Tetragonal Hf2CuAl from first principles

This crystal was derived from Ti2CuAl (P4/mmm; itself made from TiAl by substitution) by replacing Ti by Hf.

Structure relaxed by PBEsol in a DFT program. Relaxed separately: the machine-learned potential PET-OMat-S.

Computing times, on virtual CPUs of a shared Intel Xeon (Granite Rapids) server
Method | k-points | One run
PBEsol | 14×14×6 | 1.7 min on 1 CPU
r2SCAN | 14×14×6 | 62 s on 1 CPU
PET-OMat-S | n/a | under 1 s on 1 CPU
One run is the wall time to compute the 4-atom cell from scratch, at fixed geometry with those k-points, plus any analysis of its bands, orbitals and charges, which differs between methods.

The plasma energy is the unscreened one, from the bands' slopes on the Fermi surface, which was sampled on a fine grid of its own, and not on the k-mesh. It is not the plasmon's energy, which is shifted by transitions between bands. Among metals that have been measured, Drude fits to optical data mostly come within 10% of such values for simple and noble metals. They are up to about 40% lower for transition metals and their compounds, and lower still for strongly correlated ones. The mean over directions is a root mean square. Spin-orbit coupling can matter with Hf: in tests on metals with 5d elements, it lowered the plasma energy by 5% typically and 17% at most. The resistivity is only the part that phonons cause in a perfect, ordered crystal, by the Boltzmann equation with harmonic phonons and no thermal expansion. In tests, half of 39 compounds measured 1.2 to 2 times PBEsol's, in part from their defects. A third measured more, carbides often several times as much, and a few somewhat less. Spin-orbit coupling is left out, and can matter with Hf: in tests with Ta, W, Re, Ir and Pt, leaving it out put the resistivity 4 to 36% low. The mean over directions is the inverse of the mean conductivity, and is near a polycrystal's value.

Property | Method and value
Formation energy (eV/atom) | PBEsol gives −0.249, PET-OMat-S gives −0.234
Volume per atom (Å³) | PBEsol gives 17.15, PET-OMat-S gives 17.74
Resistivity from phonons at 300 K (mean over directions), in μΩ cm | PBEsol gives 31.7
Drude plasma energy (mean over directions), in eV | PBEsol gives 4.23

It has no band gap in PBEsol, and the states at the Fermi level are mainly Hf d.

At 0 K, PBEsol finds no imaginary vibration in a supercell of 72 atoms.

The crystal is tetragonal (P4/mmm). Its primitive cell in fractional coordinates:
a, b, c = 2.988, 2.988, 7.681 Å; α, β, γ = 90°, 90°, 90°
Al 0 0 0.5
Hf 0.5 0.5 0.2358
Hf 0.5 0.5 0.7642
Cu 0 0 0